Relaxed structures: SnGe2SeTe2

One point defect at a time was put into SnGe2SeTe2: Ge vacancy (next to 3 Se and 3 Te); Ge vacancy (next to 6 Te); Se vacancy. The perfect cell has 24 atoms. Its lattice was held, and the atoms relaxed.

A neutral Ge vacancy (next to 6 Te) in SnGe2SeTe2 (P3m1), 24-atom cell, relaxed in rev-vdW-DF2 (VASP):
{"group": "P3m1", "cell": {"a": 8.442, "c": 10.777}, "sites": [["Ge", "1c", "2/3", "1/3", 0.998], ["Ge", "3d", 0.008, 0.504, 0.3386], ["Ge", "3d", 0.1663, 0.3325, 0], ["Se", "1a", 0, 0, 0.8224], ["Se", "3d", 0.0039, 0.502, 0.8152], ["Sn", "1b", "1/3", "2/3", 0.6495], ["Sn", "3d", 0.3332, 0.1666, 0.6833], ["Te", "1b", "1/3", "2/3", 0.1388], ["Te", "1c", "2/3", "1/3", 0.4703], ["Te", "3d", 0.1615, 0.3229, 0.4699], ["Te", "3d", 0.3315, 0.1657, 0.1395]]}

A neutral Se vacancy in SnGe2SeTe2 (P3m1), 24-atom cell, relaxed in rev-vdW-DF2 (VASP):
{"group": "P3m1", "cell": {"a": 8.442, "c": 10.777}, "sites": [["Ge", "1a", 0, 0, 0.3263], ["Ge", "1c", "2/3", "1/3", 0.9939], ["Ge", "3d", 0.1661, 0.3322, 0.9927], ["Ge", "3d", 0.5037, 0.0074, 0.333], ["Se", "3d", 0.5013, 0.0025, 0.8158], ["Sn", "1b", "1/3", "2/3", 0.68], ["Sn", "3d", 0.3097, 0.1549, 0.6928], ["Te", "1b", "1/3", "2/3", 0.1343], ["Te", "1c", "2/3", "1/3", 0.4872], ["Te", "3d", 0.1663, 0.3327, 0.4663], ["Te", "3d", 0.3339, 0.1669, 0.1344]]}
